Relaxed structures: TaWN2

Films of TaWN2 with (100) faces were cut to different thicknesses. Each has the bulk's composition, and bare surfaces. Indices refer to the conventional cell of the ordered crystal (Imm2). On the hexagonal axes of the simpler crystal in which W and Ta aren't told apart, (100) is of the type {11-20}. The in-plane lattice was held at the bulk's, and all atoms relaxed.

The (100) surface of TaWN2 (Imm2), 4.4 Å film, relaxed in PBE (Quantum ESPRESSO):
12
Lattice="5.7722 0 0 0 5.0366 0 0 0 15.9241" pbc="T T F"
Ta 2.886 2.588 6.57
N 1.48 4.134 6.604
N 4.292 4.134 6.604
W 0 2.681 6.734
Ta 0 0.044 7.962
N 1.541 1.601 7.962
N 4.231 1.601 7.962
W 2.886 4.938 7.962
W 0 2.681 9.19
N 1.48 4.134 9.32
N 4.292 4.134 9.32
Ta 2.886 2.588 9.354

The (100) surface of TaWN2 (Imm2), 5.8 Å film, relaxed in PBE (Quantum ESPRESSO):
16
Lattice="5.7722 0 0 0 5.0366 0 0 0 17.3861" pbc="T T F"
Ta 2.886 2.597 6.589
N 1.463 4.106 6.629
N 4.309 4.106 6.629
W 0 2.653 6.713
Ta 0 0.033 7.891
N 1.458 1.663 7.941
N 4.314 1.663 7.941
W 2.886 5.006 7.923
N 1.428 4.181 9.445
N 4.344 4.181 9.445
W 0 2.487 9.463
Ta 2.886 2.551 9.495
W 2.886 0.135 10.673
Ta 0 0.079 10.797
N 1.423 1.587 10.757
N 4.35 1.587 10.757

The (100) surface of TaWN2 (Imm2), 7.3 Å film, relaxed in PBE (Quantum ESPRESSO):
20
Lattice="5.7722 0 0 0 5.0366 0 0 0 18.8482" pbc="T T F"
Ta 2.886 2.593 6.576
N 1.464 4.111 6.633
N 4.308 4.111 6.633
W 0 2.652 6.689
Ta 0 0.033 7.896
W 2.886 4.997 7.93
N 1.447 1.661 7.967
N 4.326 1.661 7.967
W 0 2.501 9.424
Ta 2.886 2.517 9.424
N 1.442 4.213 9.424
N 4.33 4.213 9.424
N 1.447 1.661 10.881
N 4.326 1.661 10.881
W 2.886 4.997 10.918
Ta 0 0.033 10.952
W 0 2.652 12.16
N 1.464 4.111 12.215
N 4.308 4.111 12.215
Ta 2.886 2.593 12.272

The (100) surface of TaWN2 (Imm2), 8.8 Å film, relaxed in PBE (Quantum ESPRESSO):
24
Lattice="5.7722 0 0 0 5.0366 0 0 0 20.3102" pbc="T T F"
Ta 2.886 2.591 6.577
N 1.461 4.108 6.628
N 4.311 4.108 6.628
W 0 2.645 6.702
Ta 0 0.04 7.88
W 2.886 4.997 7.91
N 1.451 1.663 7.982
N 4.321 1.663 7.982
W 0 2.507 9.441
Ta 2.886 2.522 9.441
N 1.446 4.206 9.43
N 4.326 4.206 9.43
Ta 0 0.004 10.869
N 1.44 1.688 10.88
N 4.332 1.688 10.88
W 2.886 5.025 10.87
N 1.435 4.181 12.329
N 4.338 4.181 12.329
W 0 2.478 12.401
Ta 2.886 2.559 12.43
W 2.886 0.127 13.608
Ta 0 0.073 13.733
N 1.425 1.59 13.682
N 4.347 1.59 13.682
